Relaxed structures: VHfS4

In VHfS4, the spins of the V atoms were started parallel, alternating in sign from one plane of V to the next, or absent. The atoms, the lattice and the sizes of the moments relaxed in each state.

VHfS4 (I-4), spins ferromagnetic, relaxed in PBEsol (VASP):
{"group": "I-4", "cell": {"a": 5.377, "c": 10.052}, "sites": [["Hf", "2c", 0, 0.5, 0.25], ["S", "8g", 0.2264, 0.7462, 0.8796], ["V", "2a", 0, 0, 0]]}

VHfS4 (I-4), spins alternating (001) planes, relaxed in PBEsol (VASP):
{"group": "I-4", "cell": {"a": 5.362, "c": 10.041}, "sites": [["Hf", "2c", 0, 0.5, 0.25], ["S", "8g", 0.2268, 0.2555, 0.8801], ["V", "2a", 0, 0, 0]]}

VHfS4 (started in I-4), spins alternating (110) planes, relaxed in PBEsol (VASP):
{"group": "C2", "cell": {"a": 7.581, "b": 10.053, "c": 5.348, "beta": 134.8}, "sites": [["Hf", "2b", 0, 0.2494, 0.5], ["S", "4c", 0.2261, 0.8795, 0.4806], ["S", "4c", 0.2446, 0.6207, 0.9697], ["V", "2a", 0, 0.0001, 0]]}

VHfS4 (started in I-4), spins alternating (101) planes, relaxed in PBEsol (VASP):
12
Lattice="2.28 -4.8588 0.0053 -6.2889 -0.0101 -0.003 1.7038 -2.1527 -9.4827" pbc="T T T"
S -2.521 -2.704 -8.98
Hf 0.838 -5.536 -8.298
S 3.089 -6.088 -7.706
S -0.147 -4.491 -6.382
S -3.326 -2.909 -5.368
V -0.009 -5.939 -4.742
S -0.228 -1.623 -4.237
Hf -3.158 -4.465 -3.558
S -0.907 -5.017 -2.966
S -4.144 -3.42 -1.642
S -1.034 -1.828 -0.625
V -4.006 -4.868 -0.002

VHfS4 (I-4), no spin, relaxed in PBEsol (VASP):
{"group": "I-4", "cell": {"a": 5.315, "c": 9.947}, "sites": [["Hf", "2c", 0, 0.5, 0.25], ["S", "8g", 0.2247, 0.7396, 0.8801], ["V", "2a", 0, 0, 0]]}
